Computed properties of C6H8I4Hg2N2 (P-1)

C6H8I4Hg2N2 was built from C6H8Cl4Hg2N2 (P-1) by replacing Cl by I.

Our DFT code relaxed the cell in r2SCAN+D3(BJ), with our DFT code's soft PAW datasets, plane waves to 500 eV, Gaussian smearing of 0.02 eV. A copy was also relaxed with the hybrid HSE06+D3(BJ) (our DFT code).

Computing times, on virtual CPUs of a shared AMD EPYC server
Method | k-points | One run
r2SCAN+D3(BJ) (our DFT code) | 5×3×2 | 92 s on 1 CPU
r2SCAN+D4 (our DFT code) | 5×3×2 | 29 s on 1 CPU
DD-RSH-CAM (VASP) | 3×2×1 | not given
HSE06+D3(BJ) (our DFT code) | 4×2×2 | 81 s on 2 CPUs
One run is the wall time to compute the 22-atom cell from scratch, at fixed geometry with those k-points, plus any analysis of its bands, orbitals and charges, which differs between methods. One run of DD-RSH-CAM (VASP) leaves out the run for its permittivity. Semilocal runs correct the energies, forces and stresses of HSE06+D3(BJ) (our DFT code) for a coarse k-mesh, and a single run's time leaves them out.

An atom moved by 0.9 Å as the cell relaxed, so its bonds may not be those that it was built with. Spin-orbit coupling is left out of the properties listed below, though the crystal holds Hg and I. The formation energy's elemental references include diamond-cubic C and the I2 molecule. HSE06+D3(BJ) (our DFT code): In tests on layered crystals, this functional made a layer's own lattice about 1% too small, and put the layers about 3% too close. The HSE06+D3(BJ) k-mesh is coarse, which can put its gap about 0.05 eV off.

Triclinic, P-1 (No. 2), with a = 4.414 Å, b = 8.431 Å, c = 10.950 Å, α = 80.1°, β = 83.6°, γ = 77.0°
H 2i (0.155, 0.258, 0.9915), 2i (0.349, 0.164, 0.1944), 2i (0.088, 0.057, 0.2914), 2i (0.547, 0.052, 0.7598)
C 2i (0.084, 0.142, 0.9957), 2i (0.126, 0.023, 0.1014), 2i (0.262, 0.050, 0.2123)
N 2i (0.040, 0.880, 0.1038)
I 2i (0.665, 0.470, 0.1872), 2i (0.235, 0.232, 0.5249)
Hg 2i (0.157, 0.635, 0.3025)

Method | Band gap (eV) | Formation energy (eV/atom) | Volume per atom (Å³) | Bulk modulus (GPa)
r2SCAN+D3(BJ) | 2.50 | −0.234 | 17.73 | 9
HSE06+D3(BJ) | 3.25 | −0.238 | 17.23 | 10

In r2SCAN+D3(BJ) the valence edge is mainly I p. The hybrid DD-RSH-CAM in the program VASP disagrees on the band gap, giving 4.50 eV. MN12-L in the program VASP has no result, as it failed a test of convergence.

At 0 K, rVV10 in our DFT code finds no imaginary vibration at the zone centre, though r2SCAN+D4 in our DFT code finds a vibration that is very soft or unstable.